Relaxed structures: Y2ScInN4

In Y2ScInN4, every Sc atom was replaced by Al or Ga. Each began in the structure of Y2ScInN4, and the atoms and the lattice relaxed within its symmetry.

Y2ScInN4 (Cmmm), relaxed in HSE06 (VASP):
{"group": "Cmmm", "cell": {"a": 6.676, "b": 9.484, "c": 3.359}, "sites": [["In", "2b", 0, 0.5, 0], ["N", "4h", 0.244, 0, 0.5], ["N", "4i", 0, 0.2394, 0], ["Sc", "2a", 0, 0, 0], ["Y", "4f", 0.25, 0.25, 0.5]]}

Y2AlInN4 (Cmmm), unstable to distortion according to a learned potential, relaxed in HSE06 (VASP):
{"group": "Cmmm", "cell": {"a": 6.648, "b": 9.261, "c": 3.337}, "sites": [["Al", "2a", 0, 0, 0], ["In", "2b", 0, 0.5, 0], ["N", "4h", 0.2387, 0.5, 0.5], ["N", "4i", 0, 0.2135, 0], ["Y", "4f", 0.25, 0.25, 0.5]]}

Y2AlInN4 (Cmmm), unstable to distortion according to a learned potential, relaxed in PBEsol (VASP):
{"group": "Cmmm", "cell": {"a": 6.61, "b": 9.299, "c": 3.323}, "sites": [["Al", "2a", 0, 0, 0], ["In", "2b", 0, 0.5, 0], ["N", "4h", 0.244, 0.5, 0.5], ["N", "4i", 0, 0.215, 0], ["Y", "4f", 0.25, 0.25, 0.5]]}

Y2AlInN4 (Cmmm), unstable to distortion according to a learned potential, relaxed in r2SCAN (VASP):
{"group": "Cmmm", "cell": {"a": 6.667, "b": 9.316, "c": 3.348}, "sites": [["Al", "2a", 0, 0, 0], ["In", "2b", 0, 0.5, 0], ["N", "4h", 0.2394, 0.5, 0.5], ["N", "4i", 0, 0.212, 0], ["Y", "4f", 0.25, 0.25, 0.5]]}

Y2GaInN4 (Cmmm), unstable to distortion according to a learned potential, relaxed in PBEsol (VASP) (doubtful: the cell's symmetry or starting geometry may have kept it from a lower structure):
{"group": "Cmmm", "cell": {"a": 6.789, "b": 9.221, "c": 3.374}, "sites": [["Ga", "2a", 0, 0, 0], ["In", "2b", 0, 0.5, 0], ["N", "4h", 0.2243, 0.5, 0.5], ["N", "4i", 0, 0.2145, 0], ["Y", "4f", 0.25, 0.25, 0.5]]}

Y2GaInN4 (Cmmm), unstable to distortion according to a learned potential, relaxed in r2SCAN (VASP) (doubtful: the cell's symmetry or starting geometry may have kept it from a lower structure):
{"group": "Cmmm", "cell": {"a": 6.857, "b": 9.238, "c": 3.398}, "sites": [["Ga", "2a", 0, 0, 0], ["In", "2b", 0, 0.5, 0], ["N", "4h", 0.2217, 0.5, 0.5], ["N", "4i", 0, 0.2133, 0], ["Y", "4f", 0.25, 0.25, 0.5]]}

Y2GaInN4 (Cmmm), held on the lattice of Y2ScInN4, relaxed in HSE06 (VASP):
{"group": "Cmmm", "cell": {"a": 6.675, "b": 9.484, "c": 3.359}, "sites": [["Ga", "2a", 0, 0, 0], ["In", "2b", 0, 0.5, 0], ["N", "4h", 0.2103, 0, 0.5], ["N", "4i", 0, 0.2688, 0], ["Y", "4f", 0.25, 0.25, 0.5]]}

Y2GaInN4 (Cmmm), held on the lattice of Y2ScInN4, relaxed in PBEsol (VASP):
{"group": "Cmmm", "cell": {"a": 6.648, "b": 9.471, "c": 3.35}, "sites": [["Ga", "2a", 0, 0, 0], ["In", "2b", 0, 0.5, 0], ["N", "4h", 0.21, 0, 0.5], ["N", "4i", 0, 0.2677, 0], ["Y", "4f", 0.25, 0.25, 0.5]]}

Y2GaInN4 (Cmmm), held on the lattice of Y2ScInN4, relaxed in r2SCAN (VASP):
{"group": "Cmmm", "cell": {"a": 6.701, "b": 9.528, "c": 3.373}, "sites": [["Ga", "2a", 0, 0, 0], ["In", "2b", 0, 0.5, 0], ["N", "4h", 0.2098, 0, 0.5], ["N", "4i", 0, 0.2691, 0], ["Y", "4f", 0.25, 0.25, 0.5]]}
